Relaxed structures: ZnS

Shear strain was applied to ZnS between [110] and [001]. The strain is the decrease of the right angle between them, in hundredths of a radian. Only the atoms relaxed in the strained cells.

ZnS (F-43m), +1.5% shear strain between [110] and [001], relaxed in r2SCAN (VASP):
{"group": "Cm", "cell": {"a": 6.551, "b": 3.809, "c": 3.809, "beta": 124.69}, "sites": [["S", "2a", 0.2499, 0.5, 0.2519], ["Zn", "2a", 0.0001, 0, 0.9981]]}

ZnS (F-43m), +3% shear strain between [110] and [001], relaxed in r2SCAN (VASP):
{"group": "Cm", "cell": {"a": 6.504, "b": 3.809, "c": 3.81, "beta": 124.11}, "sites": [["S", "2a", 0.2498, 0.5, 0.2536], ["Zn", "2a", 0.0002, 0, 0.9964]]}

ZnS (F-43m), +3% shear strain between [110] and [001], relaxed in LDA (SIESTA):
{"group": "Cm", "cell": {"a": 6.382, "b": 3.737, "c": 3.738, "beta": 124.11}, "sites": [["S", "2a", 0.2499, 0.5, 0.2544], ["Zn", "2a", 0.0001, 0, 0.9956]]}

ZnS (F-43m), +4.5% shear strain between [110] and [001], relaxed in r2SCAN (VASP):
{"group": "Cm", "cell": {"a": 6.458, "b": 3.809, "c": 3.81, "beta": 123.54}, "sites": [["S", "2a", 0.2498, 0.5, 0.2554], ["Zn", "2a", 0.0002, 0, 0.9946]]}

ZnS (F-43m), +4.5% shear strain between [110] and [001], relaxed in LDA (SIESTA):
{"group": "Cm", "cell": {"a": 6.336, "b": 3.737, "c": 3.738, "beta": 123.54}, "sites": [["S", "2a", 0.2497, 0.5, 0.2565], ["Zn", "2a", 0.0003, 0, 0.9935]]}
